Relaxed structures: CaYPd4Si2P2

A uniaxial stress strained CaYPd4Si2P2 along [110]. Positive strain is tensile. The atoms and the rest of the lattice relaxed, so that the only stress is the imposed one.

CaYPd4Si2P2 (P4mm), relaxed in r2SCAN (VASP):
{"group": "P4mm", "cell": {"a": 4.104, "c": 9.976}, "sites": [["Ca", "1b", 0.5, 0.5, 0.4975], ["P", "1a", 0, 0, 0.3944], ["P", "1b", 0.5, 0.5, 0.8941], ["Pd", "2c", 0, 0.5, 0.2474], ["Pd", "2c", 0, 0.5, 0.751], ["Si", "1a", 0, 0, 0.6177], ["Si", "1b", 0.5, 0.5, 0.1184], ["Y", "1a", 0, 0, 0.001]]}

CaYPd4Si2P2 (P4mm), relaxed in PBEsol (VASP):
{"group": "P4mm", "cell": {"a": 4.072, "c": 9.893}, "sites": [["Ca", "1b", 0.5, 0.5, 0.498], ["P", "1a", 0, 0, 0.3914], ["P", "1b", 0.5, 0.5, 0.8917], ["Pd", "2c", 0, 0.5, 0.2493], ["Pd", "2c", 0, 0.5, 0.7522], ["Si", "1a", 0, 0, 0.6173], ["Si", "1b", 0.5, 0.5, 0.1181], ["Y", "1a", 0, 0, 0.0005]]}

CaYPd4Si2P2 (P4mm), relaxed in SG4 (VASP):
{"group": "P4mm", "cell": {"a": 4.062, "c": 9.906}, "sites": [["Ca", "1b", 0.5, 0.5, 0.498], ["P", "1a", 0, 0, 0.3915], ["P", "1b", 0.5, 0.5, 0.8919], ["Pd", "2c", 0, 0.5, 0.2497], ["Pd", "2c", 0, 0.5, 0.7523], ["Si", "1a", 0, 0, 0.6167], ["Si", "1b", 0.5, 0.5, 0.1176], ["Y", "1a", 0, 0, 0.0004]]}

CaYPd4Si2P2 (P4mm), relaxed in LDA (Quantum ESPRESSO):
{"group": "P4mm", "cell": {"a": 4.041, "c": 9.809}, "sites": [["Ca", "1b", 0.5, 0.5, 0.4978], ["P", "1a", 0, 0, 0.3914], ["P", "1b", 0.5, 0.5, 0.8919], ["Pd", "2c", 0, 0.5, 0.2496], ["Pd", "2c", 0, 0.5, 0.7518], ["Si", "1a", 0, 0, 0.6171], ["Si", "1b", 0.5, 0.5, 0.1185], ["Y", "1a", 0, 0, 0.0004]]}

CaYPd4Si2P2 (P4mm), relaxed in SCAN (VASP):
{"group": "P4mm", "cell": {"a": 4.099, "c": 9.855}, "sites": [["Ca", "1b", 0.5, 0.5, 0.4982], ["P", "1a", 0, 0, 0.3935], ["P", "1b", 0.5, 0.5, 0.8934], ["Pd", "2c", 0, 0.5, 0.2467], ["Pd", "2c", 0, 0.5, 0.7503], ["Si", "1a", 0, 0, 0.6195], ["Si", "1b", 0.5, 0.5, 0.1204], ["Y", "1a", 0, 0, 0.001]]}

CaYPd4Si2P2 (P4mm), +1% uniaxial strain along [110], relaxed in r2SCAN (VASP):
{"group": "Cmm2", "cell": {"a": 5.786, "b": 5.863, "c": 9.94}, "sites": [["Ca", "2b", 0, 0.5, 0.4977], ["P", "2a", 0, 0, 0.3938], ["P", "2b", 0, 0.5, 0.8935], ["Pd", "4c", 0.25, 0.25, 0.2474], ["Pd", "4c", 0.25, 0.25, 0.7512], ["Si", "2a", 0, 0, 0.618], ["Si", "2b", 0, 0.5, 0.1186], ["Y", "2a", 0, 0, 0.0012]]}

CaYPd4Si2P2 (P4mm), +1% uniaxial strain along [110], relaxed in PBEsol (VASP):
{"group": "Cmm2", "cell": {"a": 5.74, "b": 5.816, "c": 9.857}, "sites": [["Ca", "2b", 0, 0.5, 0.4982], ["P", "2a", 0, 0, 0.3909], ["P", "2b", 0, 0.5, 0.8911], ["Pd", "4c", 0.25, 0.25, 0.2492], ["Pd", "4c", 0.25, 0.25, 0.7524], ["Si", "2a", 0, 0, 0.6176], ["Si", "2b", 0, 0.5, 0.1184], ["Y", "2a", 0, 0, 0.0007]]}

CaYPd4Si2P2 (P4mm), +1% uniaxial strain along [110], relaxed in SG4 (VASP):
{"group": "Cmm2", "cell": {"a": 5.728, "b": 5.801, "c": 9.869}, "sites": [["Ca", "2b", 0, 0.5, 0.4982], ["P", "2a", 0, 0, 0.3909], ["P", "2b", 0, 0.5, 0.8912], ["Pd", "4c", 0.25, 0.25, 0.2496], ["Pd", "4c", 0.25, 0.25, 0.7524], ["Si", "2a", 0, 0, 0.6171], ["Si", "2b", 0, 0.5, 0.118], ["Y", "2a", 0, 0, 0.0005]]}

CaYPd4Si2P2 (P4mm), +2% uniaxial strain along [110], relaxed in r2SCAN (VASP):
{"group": "Cmm2", "cell": {"a": 5.768, "b": 5.921, "c": 9.905}, "sites": [["Ca", "2b", 0, 0.5, 0.4979], ["P", "2a", 0, 0, 0.3932], ["P", "2b", 0, 0.5, 0.8929], ["Pd", "4c", 0.25, 0.25, 0.2473], ["Pd", "4c", 0.25, 0.25, 0.7514], ["Si", "2a", 0, 0, 0.6183], ["Si", "2b", 0, 0.5, 0.1189], ["Y", "2a", 0, 0, 0.0013]]}

CaYPd4Si2P2 (P4mm), +2% uniaxial strain along [110], relaxed in PBEsol (VASP):
{"group": "Cmm2", "cell": {"a": 5.723, "b": 5.874, "c": 9.822}, "sites": [["Ca", "2b", 0, 0.5, 0.4983], ["P", "2a", 0, 0, 0.3903], ["P", "2b", 0, 0.5, 0.8905], ["Pd", "4c", 0.25, 0.25, 0.2492], ["Pd", "4c", 0.25, 0.25, 0.7525], ["Si", "2a", 0, 0, 0.618], ["Si", "2b", 0, 0.5, 0.1187], ["Y", "2a", 0, 0, 0.0009]]}

CaYPd4Si2P2 (P4mm), +2% uniaxial strain along [110], relaxed in SG4 (VASP):
{"group": "Cmm2", "cell": {"a": 5.712, "b": 5.859, "c": 9.832}, "sites": [["Ca", "2b", 0, 0.5, 0.4983], ["P", "2a", 0, 0, 0.3903], ["P", "2b", 0, 0.5, 0.8906], ["Pd", "4c", 0.25, 0.25, 0.2496], ["Pd", "4c", 0.25, 0.25, 0.7526], ["Si", "2a", 0, 0, 0.6175], ["Si", "2b", 0, 0.5, 0.1183], ["Y", "2a", 0, 0, 0.0007]]}

CaYPd4Si2P2 (P4mm), +3% uniaxial strain along [110], relaxed in r2SCAN (VASP):
{"group": "Cmm2", "cell": {"a": 5.749, "b": 5.979, "c": 9.871}, "sites": [["Ca", "2b", 0, 0.5, 0.498], ["P", "2a", 0, 0, 0.3927], ["P", "2b", 0, 0.5, 0.8923], ["Pd", "4c", 0.25, 0.25, 0.2473], ["Pd", "4c", 0.25, 0.25, 0.7515], ["Si", "2a", 0, 0, 0.6187], ["Si", "2b", 0, 0.5, 0.1193], ["Y", "2a", 0, 0, 0.0015]]}

CaYPd4Si2P2 (P4mm), +3% uniaxial strain along [110], relaxed in PBEsol (VASP):
{"group": "Cmm2", "cell": {"a": 5.706, "b": 5.931, "c": 9.786}, "sites": [["Ca", "2b", 0, 0.5, 0.4985], ["P", "2a", 0, 0, 0.3896], ["P", "2b", 0, 0.5, 0.8899], ["Pd", "4c", 0.25, 0.25, 0.2492], ["Pd", "4c", 0.25, 0.25, 0.7525], ["Si", "2a", 0, 0, 0.6184], ["Si", "2b", 0, 0.5, 0.1191], ["Y", "2a", 0, 0, 0.0011]]}

CaYPd4Si2P2 (P4mm), +3% uniaxial strain along [110], relaxed in SG4 (VASP):
{"group": "Cmm2", "cell": {"a": 5.696, "b": 5.916, "c": 9.796}, "sites": [["Ca", "2b", 0, 0.5, 0.4985], ["P", "2a", 0, 0, 0.3897], ["P", "2b", 0, 0.5, 0.89], ["Pd", "4c", 0.25, 0.25, 0.2495], ["Pd", "4c", 0.25, 0.25, 0.7527], ["Si", "2a", 0, 0, 0.6178], ["Si", "2b", 0, 0.5, 0.1187], ["Y", "2a", 0, 0, 0.0009]]}

CaYPd4Si2P2 (P4mm), +3% uniaxial strain along [110], relaxed in LDA (Quantum ESPRESSO):
{"group": "Cmm2", "cell": {"a": 5.657, "b": 5.886, "c": 9.708}, "sites": [["Ca", "2b", 0, 0.5, 0.4983], ["P", "2a", 0, 0, 0.3898], ["P", "2b", 0, 0.5, 0.8902], ["Pd", "4c", 0.25, 0.25, 0.2494], ["Pd", "4c", 0.25, 0.25, 0.7521], ["Si", "2a", 0, 0, 0.6182], ["Si", "2b", 0, 0.5, 0.1195], ["Y", "2a", 0, 0, 0.0009]]}

CaYPd4Si2P2 (P4mm), +3% uniaxial strain along [110], relaxed in SCAN (VASP):
{"group": "Cmm2", "cell": {"a": 5.732, "b": 5.972, "c": 9.764}, "sites": [["Ca", "2b", 0, 0.5, 0.4982], ["P", "2a", 0, 0, 0.3921], ["P", "2b", 0, 0.5, 0.892], ["Pd", "4c", 0.25, 0.25, 0.2468], ["Pd", "4c", 0.25, 0.25, 0.7504], ["Si", "2a", 0, 0, 0.6205], ["Si", "2b", 0, 0.5, 0.1215], ["Y", "2a", 0, 0, 0.0014]]}

CaYPd4Si2P2 (P4mm), +3% uniaxial strain along [110], other dimensions held, relaxed in r2SCAN (VASP):
{"group": "Cmm2", "cell": {"a": 5.805, "b": 5.979, "c": 9.976}, "sites": [["Ca", "2b", 0, 0.5, 0.4977], ["P", "2a", 0, 0, 0.3935], ["P", "2b", 0, 0.5, 0.893], ["Pd", "4c", 0.25, 0.25, 0.2464], ["Pd", "4c", 0.25, 0.25, 0.7515], ["Si", "2a", 0, 0, 0.6191], ["Si", "2b", 0, 0.5, 0.1193], ["Y", "2a", 0, 0, 0.0017]]}

CaYPd4Si2P2 (P4mm), +3% uniaxial strain along [110], other dimensions held, relaxed in PBEsol (VASP):
{"group": "Cmm2", "cell": {"a": 5.759, "b": 5.931, "c": 9.893}, "sites": [["Ca", "2b", 0, 0.5, 0.4981], ["P", "2a", 0, 0, 0.3901], ["P", "2b", 0, 0.5, 0.8904], ["Pd", "4c", 0.25, 0.25, 0.2485], ["Pd", "4c", 0.25, 0.25, 0.7527], ["Si", "2a", 0, 0, 0.6187], ["Si", "2b", 0, 0.5, 0.1192], ["Y", "2a", 0, 0, 0.0011]]}

CaYPd4Si2P2 (P4mm), +3% uniaxial strain along [110], other dimensions held, relaxed in SG4 (VASP):
{"group": "Cmm2", "cell": {"a": 5.744, "b": 5.916, "c": 9.907}, "sites": [["Ca", "2b", 0, 0.5, 0.4982], ["P", "2a", 0, 0, 0.3902], ["P", "2b", 0, 0.5, 0.8905], ["Pd", "4c", 0.25, 0.25, 0.2489], ["Pd", "4c", 0.25, 0.25, 0.7528], ["Si", "2a", 0, 0, 0.6181], ["Si", "2b", 0, 0.5, 0.1187], ["Y", "2a", 0, 0, 0.0009]]}
